Crystal record: Y2ZnCrO6 (P21/c)

The starting structure is that of Y2MnNiO6 (P21/c), with Mn replaced by Cr, and Ni replaced by Zn.

VASP relaxed the atoms and the lattice in PBE+U, with PBE PAW potentials (O, Cr_pv, Zn, Y_sv), a 520 eV cutoff, Gaussian smearing of 0.05 eV, U = 3.7 eV on Cr d and 5×4×3 k-points along the computed cell's own vectors. r2SCAN was run once at that geometry, with no U, from the same starting spins. Its potential for Cr has the 3p shell in the core. The spins are collinear and spin–orbit coupling is left out, so no moment has an orbital part. An atom's moment is the part within a sphere round it, so the atoms' moments needn't add up to the cell's. In a test, such moments on V to Ni lay typically 0.2 to 0.4 μB from measured ordered moments. In a test, a search of spin orders like the one below ended with antiparallel spins for three in four known antiferromagnets, and with parallel ones for seven in eight ferromagnets.

Computing times, on virtual CPUs of a shared Intel Xeon server
Method | k-points | Work | Runs | Total CPU time
PBE+U (VASP) | 5×4×3 | 1 cell of 20 atoms, relaxed | 8 | 13 h
r2SCAN (VASP) | 5×4×3 | 1 cell of 20 atoms, fixed geometry | 1 | 51 min
A total includes any relaxation, mostly from another method's geometry, and further runs for band edges, spin states, other properties or references, whose cells and meshes can differ.

The PBE+U formation energy is against the pure elements, each relaxed by the same method but with no U on Cr. It includes the fitted corrections of Wang et al. (2021) that the Materials Project uses: −0.687 eV for each O and −1.999 eV for each Cr. In a test on known compounds, such values lay typically 0.05 eV per atom from measured enthalpies, and over 0.18 in one case of ten. It doesn't show whether the crystal is stable against other compounds.

The crystal is monoclinic (P21/c). Its 20-atom cell in fractional coordinates:
a, b, c = 5.324, 5.636, 9.218 Å; α, β, γ = 90°, 124.18°, 90°
O 0.1405 0.6887 0.4423
O 0.8595 0.1887 0.0577
O 0.8595 0.3113 0.5577
O 0.1405 0.8113 0.9423
O 0.7393 0.7116 0.0637
O 0.2607 0.2116 0.4363
O 0.2607 0.2884 0.9363
O 0.7393 0.7884 0.5637
O 0.3799 0.957 0.7624
O 0.6201 0.457 0.7376
O 0.6201 0.043 0.2376
O 0.3799 0.543 0.2624
Cr 0.5 0.5 0.5
Cr 0.5 0 0
Zn 0 0.5 0
Zn 0 0 0.5
Y 0.223 0.9293 0.2461
Y 0.777 0.4293 0.2539
Y 0.777 0.0707 0.7539
Y 0.223 0.5707 0.7461

Spin moments in μB, in the same order of atoms:
PBE+U: 0.00 0.00 0.00 0.00 −0.03 −0.03 −0.03 −0.03 −0.03 −0.03 −0.03 −0.03 2.09 2.09 0.00 0.00 0.01 0.01 0.01 0.01
r2SCAN: 0.01 0.01 0.01 0.01 −0.03 −0.03 −0.03 −0.03 −0.03 −0.03 −0.03 −0.03 2.03 2.03 0.00 0.00 0.01 0.01 0.01 0.01

Net spin moment of the 20-atom cell: PBE+U gives 4.00 μB, r2SCAN gives 4.00 μB
Formation energy: PBE+U gives −2.969 eV/atom
Volume: PBE+U gives 11.44 Å³ per atom

In PBE+U the state given has parallel spins, and a gap at the computed k-points. Its spins started with sizes of 4 μB on Cr. The crystal was first relaxed from a start with parallel spins, and one other pattern of signs was then tried at that geometry. The first state is the one given. The other had antiparallel spins that cancel, and lay 2 meV per atom of Cr above it. So small a difference leaves the true order open. The relaxation kept the symmetry of the atoms and their starting spins. Any distortions of under 0.02 Å were then averaged out.